Ti2CO (I41/amd)

The starting structure is a calculated one from the Alexandria database (agm005670146).

Structure relaxed by r2SCAN in our DFT code. Relaxed separately: the hybrid HSE06 (our DFT code).

Computing times, on virtual CPUs of a shared AMD EPYC server
Method | k-points | One run
r2SCAN (our DFT code) | 11×11×11 | 46 s on 1 CPU
r2SCAN (VASP) | 11×11×11 | not given
r2SCAN (our DFT code, second run) | 11×11×11 | 23 s on 1 CPU
HSE06 (our DFT code) | 9×9×9 | 45 s on 6 CPUs
HISS (our DFT code) | 9×9×9 | 43 s on 6 CPUs
PBEsol+DMFT (w2dynamics) | 12×12×12 | not given
One run is the wall time to compute the 8-atom cell from scratch, at fixed geometry with those k-points, plus any analysis of its bands, orbitals and charges, which differs between methods. DMFT's k-points and times are for primitive cells, which can have fewer atoms, and one run covers its bands and all the iterations of its loop.

The formation energy's elemental references include diamond-cubic C. HSE06 tends to make a metal's bands too wide and its moments too large, so a GGA is often nearer to measurement.

The crystal is tetragonal (I41/amd). Its primitive cell in extended XYZ format, in Å:
8
Lattice="-2.137 2.137 4.3632 2.137 -2.137 4.3632 2.137 2.137 -4.3632" pbc="T T T"
C 2.137 0 2.182
C 0 0 4.363
O 0 0 0
O 0 2.137 2.182
Ti 0 0 6.42
Ti 2.137 0 0.125
Ti 2.137 0 4.238
Ti 0 0 2.307

Property | Method and value
Formation energy (eV/atom) | r2SCAN gives −1.969, HSE06 gives −1.871
Volume per atom (Å³) | r2SCAN gives 9.96, HSE06 gives 9.83
Bulk modulus (GPa) | HSE06 gives 244

It has no band gap in r2SCAN, and the states at the Fermi level are mainly Ti d. It has none in HSE06 or HISS either. The machine-learned potential SevenNet-0 disagrees on the bulk modulus, giving 176 GPa. Dynamical mean-field theory (PBEsol+DMFT in w2dynamics; U = 4.6 eV and J = 0.57 eV on Ti d; a static U of 8 eV on O p) describes the paramagnet at 600 K. Such results depend on U and J, and some true Mott insulators stay metals. The paramagnet is a Fermi liquid. It has a mass enhancement of 1.2 and no large unscreened d moment.

A sample of this composition has been made, with a cell that fits Fm-3m (Miller et al., 2016).

At 0 K, PBEsol in our DFT code finds no imaginary vibration in a supercell of 512 atoms.